Relaxed structures: BaSrZr2O6

Biaxial strain was applied to BaSrZr2O6 in the (001) plane. Positive strain is tensile. The atoms and the rest of the lattice relaxed, so that the only stress is the imposed one.

BaSrZr2O6 (P4/mmm), unstable to distortion according to a learned potential, relaxed in r2SCAN (VASP):
{"group": "P4/mmm", "cell": {"a": 4.178, "c": 8.356}, "sites": [["Ba", "1c", 0.5, 0.5, 0], ["O", "1a", 0, 0, 0], ["O", "1b", 0, 0, 0.5], ["O", "4i", 0, 0.5, 0.2564], ["Sr", "1d", 0.5, 0.5, 0.5], ["Zr", "2g", 0, 0, 0.2532]]}

BaSrZr2O6 (P4/mmm), unstable to distortion according to a learned potential, relaxed in TPSS (VASP):
{"group": "P4/mmm", "cell": {"a": 4.189, "c": 8.376}, "sites": [["Ba", "1c", 0.5, 0.5, 0], ["O", "1a", 0, 0, 0], ["O", "1b", 0, 0, 0.5], ["O", "4i", 0, 0.5, 0.2557], ["Sr", "1d", 0.5, 0.5, 0.5], ["Zr", "2g", 0, 0, 0.2528]]}

BaSrZr2O6 (P4/mmm), +1% biaxial strain in the (001) plane, relaxed in r2SCAN (VASP):
{"group": "P4/mmm", "cell": {"a": 4.22, "c": 8.316}, "sites": [["Ba", "1c", 0.5, 0.5, 0], ["O", "1a", 0, 0, 0], ["O", "1b", 0, 0, 0.5], ["O", "4i", 0, 0.5, 0.2562], ["Sr", "1d", 0.5, 0.5, 0.5], ["Zr", "2g", 0, 0, 0.2531]]}

BaSrZr2O6 (P4/mmm), +2% biaxial strain in the (001) plane, relaxed in r2SCAN (VASP):
{"group": "P4/mmm", "cell": {"a": 4.262, "c": 8.279}, "sites": [["Ba", "1c", 0.5, 0.5, 0], ["O", "1a", 0, 0, 0], ["O", "1b", 0, 0, 0.5], ["O", "4i", 0, 0.5, 0.2561], ["Sr", "1d", 0.5, 0.5, 0.5], ["Zr", "2g", 0, 0, 0.253]]}

BaSrZr2O6 (P4/mmm), +3% biaxial strain in the (001) plane, relaxed in r2SCAN (VASP):
{"group": "P4/mmm", "cell": {"a": 4.304, "c": 8.244}, "sites": [["Ba", "1c", 0.5, 0.5, 0], ["O", "1a", 0, 0, 0], ["O", "1b", 0, 0, 0.5], ["O", "4i", 0, 0.5, 0.2559], ["Sr", "1d", 0.5, 0.5, 0.5], ["Zr", "2g", 0, 0, 0.2529]]}

BaSrZr2O6 (P4/mmm), +3% biaxial strain in the (001) plane, relaxed in PBEsol (VASP):
{"group": "P4/mmm", "cell": {"a": 4.283, "c": 8.208}, "sites": [["Ba", "1c", 0.5, 0.5, 0], ["O", "1a", 0, 0, 0], ["O", "1b", 0, 0, 0.5], ["O", "4i", 0, 0.5, 0.2552], ["Sr", "1d", 0.5, 0.5, 0.5], ["Zr", "2g", 0, 0, 0.2525]]}

BaSrZr2O6 (P4/mmm), +3% biaxial strain in the (001) plane, relaxed in TPSS (VASP):
{"group": "P4/mmm", "cell": {"a": 4.314, "c": 8.268}, "sites": [["Ba", "1c", 0.5, 0.5, 0], ["O", "1a", 0, 0, 0], ["O", "1b", 0, 0, 0.5], ["O", "4i", 0, 0.5, 0.2552], ["Sr", "1d", 0.5, 0.5, 0.5], ["Zr", "2g", 0, 0, 0.2525]]}

BaSrZr2O6 (P4/mmm), +3% biaxial strain in the (001) plane, other dimensions held, relaxed in r2SCAN (VASP):
{"group": "P4/mmm", "cell": {"a": 4.304, "c": 8.356}, "sites": [["Ba", "1c", 0.5, 0.5, 0], ["O", "1a", 0, 0, 0], ["O", "1b", 0, 0, 0.5], ["O", "4i", 0, 0.5, 0.2559], ["Sr", "1d", 0.5, 0.5, 0.5], ["Zr", "2g", 0, 0, 0.2531]]}

BaSrZr2O6 (P4/mmm), +3% biaxial strain in the (001) plane, other dimensions held, relaxed in PBEsol (VASP):
{"group": "P4/mmm", "cell": {"a": 4.283, "c": 8.314}, "sites": [["Ba", "1c", 0.5, 0.5, 0], ["O", "1a", 0, 0, 0], ["O", "1b", 0, 0, 0.5], ["O", "4i", 0, 0.5, 0.2551], ["Sr", "1d", 0.5, 0.5, 0.5], ["Zr", "2g", 0, 0, 0.2526]]}
